Trigonal PbFe2ZrO6 from first principles

PbFe2ZrO6 was modelled from SrFe2ZrO6 (R32; itself made from LaAlO3 by substitution) by replacing Sr by Pb.

We optimised the atoms and lattice with plane-wave PBE in VASP, keeping the symmetry. We then ran the hybrid HSEsol (VASP) on the result. For comparison we relaxed it with the machine-learned potential CHGNet 0.3.0.

Computing times, on virtual CPUs of a shared server
Method | k-points | One run
PBE (VASP) | 6×6×6 | 4.1 min on 2 CPUs
r2SCAN (VASP) | 6×6×6 | 2.9 min on 8 CPUs
HSEsol (VASP) | 3×3×3 | 13 min on 6 CPUs
CHGNet 0.3.0 | n/a | 1.7 s on 1 CPU
One run is the wall time to compute the 10-atom cell from scratch, at fixed geometry with those k-points, plus any analysis of its bands, orbitals and charges, which differs between methods.

Spin-orbit coupling is left out of the properties listed below, though the crystal holds Pb. Bulk PbFe2ZrO6 was computed with one antiparallel order, which can lower its symmetry. At its relaxed geometry under PBE, the parallel order ends about 380 meV per magnetic atom higher, and no other order was tried.

The crystal is trigonal (R3). Its primitive cell in extended XYZ format, in Å:
10
Lattice="2.728 1.575 4.7664 -2.728 1.575 4.7664 0 -3.15 4.7664" pbc="T T T"
O -0.979 1.442 9.404
O 1.738 0.127 9.404
O -0.759 -1.568 9.404
O 1.288 2.049 6.923
O -2.419 0.091 6.923
O 1.131 -2.14 6.923
Fe 0 0 10.761
Fe 0 0 3.689
Pb 0 0 7.449
Zr 0 0 0.616

At 0 K, CHGNet 0.3.0 finds no imaginary vibration in a supercell of 80 atoms.

Property | Method and value
Band gap (eV) | PBE gives 0.88, HSEsol gives 2.73
Formation energy (eV/atom) | PBE gives −1.805
Volume per atom (Å³) | PBE gives 12.29, CHGNet 0.3.0 gives 12.61
Bulk modulus (GPa) | CHGNet 0.3.0 gives 109

In PBE the gap is nearly direct; the valence edge is mainly O p and Fe d; the conduction edge is mainly Fe d.